Crystal record: Fe2PtPd3Ni2 (Amm2)

Fe2PtPd3Ni2 was built from Fe2CoPd3Ni2 (Amm2; itself made from Ni3Fe by substitution) by replacing Co by Pt.

VASP relaxed the cell in PBEsol, with PBE PAW potentials (Fe, Ni, Pd, Pt), a 500 eV cutoff, Gaussian smearing of 0.1 eV. That geometry also served for LAK (VASP). A copy was also relaxed with the machine-learned potential PET-OMat-S.

Computing times, on virtual CPUs of a shared server
Method | k-points | One run
PBEsol (VASP) | 11×8×8 | 2.6 min on 8 CPUs
LAK (VASP) | 11×8×8 | 5.6 min on 16 CPUs
PET-OMat-S | n/a | under 1 s on 1 CPU
One run is the wall time to compute the 8-atom cell from scratch, at fixed geometry with those k-points, plus any analysis of its bands, orbitals and charges, which differs between methods.

The density of states is a broadened average over interpolated bands, and can be 20% or more from the value at the Fermi level itself. Bulk Fe2PtPd3Ni2 was computed with parallel spins. At its relaxed geometry under PBEsol, one antiparallel start ends about 45 meV per magnetic atom higher, and no other order was tried.

Property | PBEsol | PET-OMat-S | LAK
Formation energy (eV/atom) | −0.075 | −0.099 | n/a
Spin moment per atom (μB) | 1.12 | n/a | 1.22
Volume per atom (Å³) | 13.01 | 13.57 | n/a
Bulk modulus (GPa) | n/a | 151 | n/a
Density of states at E_F (states/eV per atom) | 0.83 | n/a | 0.54

It has no band gap in PBEsol, and the states at the Fermi level are mainly Fe d, Ni d and Pd d. Local-orbital vdW-DF2 in the program SIESTA disagrees on the volume per atom, giving 14.94 Å³.

At 0 K, PET-OMat-S finds no imaginary vibration in a supercell of 64 atoms.

Orthorhombic, Amm2 (No. 38), with a = 3.672 Å, b = 7.522 Å, c = 7.534 Å
Fe 4d (0, 0.243, 0.248)
Pt 2b (1/2, 0, 0.754)
Ni 2a (0, 0, 0.010), 2b (1/2, 0, 0.246)
Pd 4e (1/2, 0.243, 0.003), 2a (0, 0, 0.488)